Relaxed structures: HgZnSe2

Hydrostatic pressure was applied to HgZnSe2. The atoms and the lattice relaxed at each pressure.

HgZnSe2 (P-4m2), relaxed in r2SCAN (VASP):
{"group": "P-4m2", "cell": {"a": 4.159, "c": 6.005}, "sites": [["Hg", "1a", 0, 0, 0], ["Se", "2g", 0, 0.5, 0.2775], ["Zn", "1c", 0.5, 0.5, 0.5]]}

HgZnSe2 (P-4m2), relaxed in LDA (GPAW):
{"group": "P-4m2", "cell": {"a": 4.085, "c": 5.882}, "sites": [["Hg", "1a", 0, 0, 0], ["Se", "2g", 0, 0.5, 0.2779], ["Zn", "1c", 0.5, 0.5, 0.5]]}

HgZnSe2 (P-4m2), at 1.5 GPa, relaxed in r2SCAN (VASP):
{"group": "P-4m2", "cell": {"a": 4.124, "c": 5.96}, "sites": [["Hg", "1a", 0, 0, 0], ["Se", "2g", 0, 0.5, 0.2778], ["Zn", "1c", 0.5, 0.5, 0.5]]}

HgZnSe2 (P-4m2), at 1.5 GPa, relaxed in PBEsol (VASP):
{"group": "P-4m2", "cell": {"a": 4.105, "c": 5.908}, "sites": [["Hg", "1a", 0, 0, 0], ["Se", "2g", 0, 0.5, 0.2771], ["Zn", "1c", 0.5, 0.5, 0.5]]}

HgZnSe2 (P-4m2), at 1.5 GPa, relaxed in LDA (GPAW):
{"group": "P-4m2", "cell": {"a": 4.053, "c": 5.844}, "sites": [["Hg", "1a", 0, 0, 0], ["Se", "2g", 0, 0.5, 0.2782], ["Zn", "1c", 0.5, 0.5, 0.5]]}

HgZnSe2 (P-4m2), at 3 GPa, relaxed in r2SCAN (VASP):
{"group": "P-4m2", "cell": {"a": 4.093, "c": 5.918}, "sites": [["Hg", "1a", 0, 0, 0], ["Se", "2g", 0, 0.5, 0.2781], ["Zn", "1c", 0.5, 0.5, 0.5]]}

HgZnSe2 (P-4m2), at 3 GPa, relaxed in PBEsol (VASP):
{"group": "P-4m2", "cell": {"a": 4.074, "c": 5.869}, "sites": [["Hg", "1a", 0, 0, 0], ["Se", "2g", 0, 0.5, 0.2774], ["Zn", "1c", 0.5, 0.5, 0.5]]}

HgZnSe2 (P-4m2), at 3 GPa, relaxed in LDA (GPAW):
{"group": "P-4m2", "cell": {"a": 4.024, "c": 5.81}, "sites": [["Hg", "1a", 0, 0, 0], ["Se", "2g", 0, 0.5, 0.2785], ["Zn", "1c", 0.5, 0.5, 0.5]]}

HgZnSe2 (P-4m2), at 4.5 GPa, relaxed in r2SCAN (VASP):
{"group": "P-4m2", "cell": {"a": 4.065, "c": 5.88}, "sites": [["Hg", "1a", 0, 0, 0], ["Se", "2g", 0, 0.5, 0.2783], ["Zn", "1c", 0.5, 0.5, 0.5]]}

HgZnSe2 (P-4m2), at 4.5 GPa, relaxed in PBEsol (VASP):
{"group": "P-4m2", "cell": {"a": 4.046, "c": 5.833}, "sites": [["Hg", "1a", 0, 0, 0], ["Se", "2g", 0, 0.5, 0.2777], ["Zn", "1c", 0.5, 0.5, 0.5]]}

HgZnSe2 (P-4m2), at 4.5 GPa, relaxed in LDA (GPAW):
{"group": "P-4m2", "cell": {"a": 3.997, "c": 5.779}, "sites": [["Hg", "1a", 0, 0, 0], ["Se", "2g", 0, 0.5, 0.2787], ["Zn", "1c", 0.5, 0.5, 0.5]]}

HgZnSe2 (P-4m2), at 6 GPa, relaxed in r2SCAN (VASP):
{"group": "P-4m2", "cell": {"a": 4.039, "c": 5.847}, "sites": [["Hg", "1a", 0, 0, 0], ["Se", "2g", 0, 0.5, 0.2786], ["Zn", "1c", 0.5, 0.5, 0.5]]}

HgZnSe2 (P-4m2), at 6 GPa, relaxed in PBEsol (VASP):
{"group": "P-4m2", "cell": {"a": 4.019, "c": 5.802}, "sites": [["Hg", "1a", 0, 0, 0], ["Se", "2g", 0, 0.5, 0.2779], ["Zn", "1c", 0.5, 0.5, 0.5]]}

HgZnSe2 (P-4m2), at 6 GPa, relaxed in LDA (GPAW):
{"group": "P-4m2", "cell": {"a": 3.972, "c": 5.754}, "sites": [["Hg", "1a", 0, 0, 0], ["Se", "2g", 0, 0.5, 0.279], ["Zn", "1c", 0.5, 0.5, 0.5]]}
